Computed properties of LaYRu2Co2B4 (C222)

This crystal was derived from LaRuCoB2 (I-4m2) by replacing 50% of the La by Y in an ordered pattern.

The geometry is from r2SCAN (our DFT code, 500 eV cutoff) under symmetry constraints. Values from the hybrid HSE06 (our DFT code) and PBEsol (our DFT code) follow a separate relaxation.

Computing times, on virtual CPUs of a shared AMD EPYC server
Method | k-points | One run
r2SCAN (our DFT code) | 6×7×7 | 98 s on 1 CPU
PBEsol (our DFT code) | 6×7×7 | 57 s on 1 CPU
MS2 (GPAW) | 6×7×7 | not given
HSE06 (our DFT code) | 6×7×7 | 93 s on 6 CPUs
One run is the wall time to compute the 10-atom cell from scratch, at fixed geometry with those k-points, plus any analysis of its bands, orbitals and charges, which differs between methods.

The properties listed below are for a state with no moment on Co. HSE06 tends to make a metal's bands too wide and its moments too large, so a GGA is often nearer to measurement. The density of states is a broadened average over interpolated bands, and can be 20% or more from the value at the Fermi level itself.

The crystal is orthorhombic (C222). Its primitive cell in extended XYZ format, in Å:
10
Lattice="-3.7727 3.7727 0 -3.7696 -3.7696 0 1.8848 1.8848 4.8922" pbc="T T T"
B 0 0 3.266
B -3.771 0.002 3.23
B -1.886 1.886 1.662
B -1.885 -1.885 1.627
Co -1.892 3.777 2.446
Co -1.88 -0.004 2.446
Ru -3.782 1.897 2.446
Ru 0.009 1.876 2.446
Y 0 0 0
La -3.771 0.002 0

Property | r2SCAN | HSE06 | PBEsol
Formation energy (eV/atom) | −0.505 | −0.472 | −0.500
Volume per atom (Å³) | 13.92 | 13.86 | 13.52
Bulk modulus (GPa) | n/a | 134 | 133
Density of states within 0.4 eV of E_F (states/eV per atom) | 0.38 | 0.18 | 0.44
Shear modulus (GPa) | n/a | 76 | 77
Debye temperature from elasticity (K) | n/a | 451 | 452

It has no band gap in r2SCAN. It has none in HSE06 either. The machine-learned potential SevenNet-l3i5 disagrees on the shear modulus, giving 45 GPa.

At 0 K, r2SCAN finds no imaginary vibration at the zone centre. Its r2SCAN energy of mixing from LaRuCoB2 and YRuCoB2 in the I-4m2 structure is +15 meV/atom.